Relaxed structures: CuTlS2

In CuTlS2, every S atom was replaced by O, Se or Te. Each began in the structure of CuTlS2, and the atoms and the lattice relaxed within its symmetry.

CuTlS2 (P-4m2), relaxed in PBEsol+D3(BJ) (GPAW):
{"group": "P-4m2", "cell": {"a": 3.921, "c": 5.498}, "sites": [["Cu", "1a", 0, 0, 0], ["S", "2g", 0, 0.5, 0.2053], ["Tl", "1c", 0.5, 0.5, 0.5]]}

CuTlS2 (P-4m2), relaxed in BEEF-vdW (VASP):
{"group": "P-4m2", "cell": {"a": 4.08, "c": 5.691}, "sites": [["Cu", "1a", 0, 0, 0], ["S", "2g", 0, 0.5, 0.2059], ["Tl", "1c", 0.5, 0.5, 0.5]]}

CuTlS2 (P-4m2), relaxed in rSCAN (GPAW):
{"group": "P-4m2", "cell": {"a": 3.99, "c": 5.582}, "sites": [["Cu", "1a", 0, 0, 0], ["S", "2g", 0, 0.5, 0.208], ["Tl", "1c", 0.5, 0.5, 0.5]]}

CuTlS2 (P-4m2), relaxed in B3LYP (VASP):
{"group": "P-4m2", "cell": {"a": 4.072, "c": 5.698}, "sites": [["Cu", "1a", 0, 0, 0], ["S", "2g", 0, 0.5, 0.2173], ["Tl", "1c", 0.5, 0.5, 0.5]]}

CuTlS2 (P-4m2), relaxed in WC (SIESTA):
{"group": "P-4m2", "cell": {"a": 4.008, "c": 5.552}, "sites": [["Cu", "1a", 0, 0, 0], ["S", "2g", 0, 0.5, 0.2024], ["Tl", "1c", 0.5, 0.5, 0.5]]}

CuTlO2 (P-4m2), relaxed in r2SCAN (VASP):
{"group": "P-4m2", "cell": {"a": 3.699, "c": 4.185}, "sites": [["Cu", "1a", 0, 0, 0], ["O", "2g", 0, 0.5, 0.1887], ["Tl", "1c", 0.5, 0.5, 0.5]]}

CuTlO2 (P-4m2), relaxed in PBEsol (VASP):
{"group": "P-4m2", "cell": {"a": 3.659, "c": 4.244}, "sites": [["Cu", "1a", 0, 0, 0], ["O", "2g", 0, 0.5, 0.1851], ["Tl", "1c", 0.5, 0.5, 0.5]]}

CuTlO2 (P-4m2), relaxed in BEEF-vdW (VASP):
{"group": "P-4m2", "cell": {"a": 3.71, "c": 4.512}, "sites": [["Cu", "1a", 0, 0, 0], ["O", "2g", 0, 0.5, 0.1959], ["Tl", "1c", 0.5, 0.5, 0.5]]}

CuTlSe2 (P-4m2), relaxed in PBEsol (VASP):
{"group": "P-4m2", "cell": {"a": 4.165, "c": 5.811}, "sites": [["Cu", "1a", 0, 0, 0], ["Se", "2g", 0, 0.5, 0.2036], ["Tl", "1c", 0.5, 0.5, 0.5]]}

CuTlSe2 (P-4m2), relaxed in BEEF-vdW (VASP):
{"group": "P-4m2", "cell": {"a": 4.299, "c": 5.973}, "sites": [["Cu", "1a", 0, 0, 0], ["Se", "2g", 0, 0.5, 0.2051], ["Tl", "1c", 0.5, 0.5, 0.5]]}

CuTlTe2 (P-4m2), relaxed in PBEsol (VASP):
{"group": "P-4m2", "cell": {"a": 4.433, "c": 6.253}, "sites": [["Cu", "1a", 0, 0, 0], ["Te", "2g", 0, 0.5, 0.2046], ["Tl", "1c", 0.5, 0.5, 0.5]]}

CuTlTe2 (P-4m2), relaxed in PBEsol+D3(BJ) (GPAW):
{"group": "P-4m2", "cell": {"a": 4.363, "c": 6.166}, "sites": [["Cu", "1a", 0, 0, 0], ["Te", "2g", 0, 0.5, 0.2061], ["Tl", "1c", 0.5, 0.5, 0.5]]}

CuTlTe2 (P-4m2), relaxed in BEEF-vdW (VASP):
{"group": "P-4m2", "cell": {"a": 4.582, "c": 6.431}, "sites": [["Cu", "1a", 0, 0, 0], ["Te", "2g", 0, 0.5, 0.205], ["Tl", "1c", 0.5, 0.5, 0.5]]}

CuTlTe2 (P-4m2), relaxed in rSCAN (GPAW):
{"group": "P-4m2", "cell": {"a": 4.469, "c": 6.279}, "sites": [["Cu", "1a", 0, 0, 0], ["Te", "2g", 0, 0.5, 0.2077], ["Tl", "1c", 0.5, 0.5, 0.5]]}

CuTlTe2 (P-4m2), relaxed in WC (SIESTA):
{"group": "P-4m2", "cell": {"a": 4.491, "c": 6.272}, "sites": [["Cu", "1a", 0, 0, 0], ["Te", "2g", 0, 0.5, 0.205], ["Tl", "1c", 0.5, 0.5, 0.5]]}

CuTlSe2 (P-4m2), held on the lattice of CuTlS2, relaxed in r2SCAN (VASP):
{"group": "P-4m2", "cell": {"a": 3.992, "c": 5.597}, "sites": [["Cu", "1a", 0, 0, 0], ["Se", "2g", 0, 0.5, 0.2051], ["Tl", "1c", 0.5, 0.5, 0.5]]}

CuTlSe2 (P-4m2), held on the lattice of CuTlS2, relaxed in PBEsol (VASP):
{"group": "P-4m2", "cell": {"a": 3.963, "c": 5.555}, "sites": [["Cu", "1a", 0, 0, 0], ["Se", "2g", 0, 0.5, 0.2033], ["Tl", "1c", 0.5, 0.5, 0.5]]}

CuTlSe2 (P-4m2), held on the lattice of CuTlS2, relaxed in BEEF-vdW (VASP):
{"group": "P-4m2", "cell": {"a": 4.08, "c": 5.69}, "sites": [["Cu", "1a", 0, 0, 0], ["Se", "2g", 0, 0.5, 0.2046], ["Tl", "1c", 0.5, 0.5, 0.5]]}
